Trigonal Li4MnNi3O8 from first principles

The starting structure is Materials Project mp-1177345.

VASP relaxed the atoms and the lattice in PBE+U, with PBE PAW potentials (Li_sv, O, Mn_pv, Ni_pv), a 520 eV cutoff, Gaussian smearing of 0.05 eV, U = 3.9 eV on Mn d, U = 6.2 eV on Ni d and 5×5×5 k-points along the computed cell's own vectors. r2SCAN was run once at that geometry, with no U, from the same starting spins. The spins are collinear and spin–orbit coupling is left out, so no moment has an orbital part. An atom's moment is the part within a sphere round it, so the atoms' moments needn't add up to the cell's. In a test, such moments on V to Ni lay typically 0.2 to 0.4 μB from measured ordered moments. In a test, a search of spin orders like the one below ended with antiparallel spins for three in four known antiferromagnets, and with parallel ones for seven in eight ferromagnets.

Computing times, on virtual CPUs of a shared Intel Xeon server
Method | k-points | Work | Runs | Total CPU time
PBE+U (VASP) | 5×5×5 | 1 cell of 16 atoms, relaxed | 10 | 3.2 h
r2SCAN (VASP) | 5×5×5 | 1 cell of 16 atoms, fixed geometry | 1 | 21 min
A total includes any relaxation, mostly from another method's geometry, and further runs for band edges, spin states, other properties or references, whose cells and meshes can differ.

In a metal, r2SCAN tends to overstate moments. The PBE+U formation energy is against the pure elements, each relaxed by the same method but with no U on Mn or Ni. It includes the fitted corrections of Wang et al. (2021) that the Materials Project uses: −0.687 eV for each O, −1.668 eV for each Mn and −2.541 eV for each Ni. In a test on known compounds, such values lay typically 0.05 eV per atom from measured enthalpies, and over 0.18 in one case of ten. It doesn't show whether the crystal is stable against other compounds.

Property | Method and value
Net spin moment of the 16-atom cell | PBE+U gives 7.00 μB, r2SCAN gives 7.00 μB
Formation energy | PBE+U gives −1.730 eV/atom
Volume | PBE+U gives 8.79 Å³ per atom

In PBE+U the state given has parallel spins, and no gap or one of under 0.1 eV. Its spins started with sizes of 5 μB on Mn and 3 μB on Ni. The crystal was first relaxed from a start with parallel spins, and two other patterns of signs were then tried at that geometry. The first state is the one given. The nearest other had antiparallel spins that don't cancel, with a net moment of 4.15 μB for this cell, and lay 25 meV per atom of Mn or Ni above it. An order that wasn't tried may lie lower. The relaxation kept the symmetry of the atoms and their starting spins. Any distortions of under 0.02 Å were then averaged out.

The crystal is trigonal (R-3m). Its 16-atom cell in POSCAR format:
Li4MnNi3O8
1.0
2.9153 1.6832 4.7794
-2.9153 1.6832 4.7794
0 -3.3663 4.7794
Li O Mn Ni
4 8 1 3
Direct
0 0.5 0.5
0.5 0.5 0
0 0 0
0.5 0 0.5
0.2619 0.735 0.735
0.7381 0.265 0.265
0.735 0.735 0.2619
0.265 0.265 0.7381
0.7622 0.7622 0.7622
0.2378 0.2378 0.2378
0.735 0.2619 0.735
0.265 0.7381 0.265
0.5 0.5 0.5
0.5 0 0
0 0 0.5
0 0.5 0

Spin moments in μB, in the same order of atoms:
PBE+U: 0.00 0.00 0.00 0.00 −0.04 −0.04 −0.04 −0.04 −0.22 −0.22 −0.04 −0.04 3.10 1.55 1.55 1.55
r2SCAN: 0.00 0.00 0.00 0.00 0.08 0.08 0.08 0.08 −0.08 −0.08 0.08 0.08 2.86 1.23 1.23 1.23